Relaxed structures: CaSi2

The crystal structure of CaSi2 was changed from R-3m (form 1) to MoSi2 type, R-3m (form 2) or I41/amd. The composition was held, and the atoms and the lattice relaxed within each structure's symmetry.

CaSi2 (R-3m), started as R-3m (form 1), relaxed in PBEsol+D3(BJ) (GPAW):
{"group": "R-3m", "cell": {"a": 3.772, "c": 15.499}, "sites": [["Ca", "3a", 0, 0, 0], ["Si", "6c", 0, 0, 0.1982]]}

CaSi2 (I4/mmm), relaxed in PBEsol (VASP):
{"group": "I4/mmm", "cell": {"a": 3.373, "c": 10.218}, "sites": [["Ca", "2a", 0, 0, 0], ["Si", "4e", 0, 0, 0.2919]]}

CaSi2 (I4/mmm), relaxed in r2SCAN (VASP):
{"group": "I4/mmm", "cell": {"a": 3.401, "c": 10.327}, "sites": [["Ca", "2a", 0, 0, 0], ["Si", "4e", 0, 0, 0.2903]]}

CaSi2 (R-3m), started as R-3m (form 2), relaxed in PBEsol (VASP):
{"group": "R-3m", "cell": {"a": 3.852, "c": 29.864}, "sites": [["Ca", "6c", 0, 0, 0.0797], ["Si", "6c", 0, 0, 0.1828], ["Si", "6c", 0, 0, 0.3468]]}

CaSi2 (I41/amd), relaxed in PBEsol+D3(BJ) (GPAW):
{"group": "I4_1/amd", "origin": 2, "cell": {"a": 4.151, "c": 13.398}, "sites": [["Ca", "4b", 0, 0.25, 0.375], ["Si", "8e", 0, 0.25, 0.7903]]}
